Relaxed structures: Ga

Biaxial strain was applied to pure Ga in the (001) plane. Positive strain is tensile. The atoms and the rest of the lattice relaxed, so that the only stress is the imposed one.

Ga (Cmce), -1.2% biaxial strain in the (001) plane, relaxed in PBEsol (GPAW):
{"group": "Cmce", "cell": {"a": 4.444, "b": 7.555, "c": 4.553}, "sites": [["Ga", "8f", 0, 0.1561, 0.0833]]}

Ga (Cmce), -2.4% biaxial strain in the (001) plane, relaxed in PBEsol (GPAW):
{"group": "Cmce", "cell": {"a": 4.39, "b": 7.464, "c": 4.599}, "sites": [["Ga", "8f", 0, 0.1563, 0.9153]]}

Ga (Cmce), -3.6% biaxial strain in the (001) plane, relaxed in PBEsol (GPAW) (doubtful):
{"group": "Cmce", "cell": {"a": 4.336, "b": 7.372, "c": 4.651}, "sites": [["Ga", "8f", 0, 0.1567, 0.9137]]}

Ga (Cmce), -3.6% biaxial strain in the (001) plane, other dimensions held, relaxed in PBEsol (GPAW):
{"group": "Cmce", "cell": {"a": 4.336, "b": 7.372, "c": 4.512}, "sites": [["Ga", "8f", 0, 0.1559, 0.9149]]}
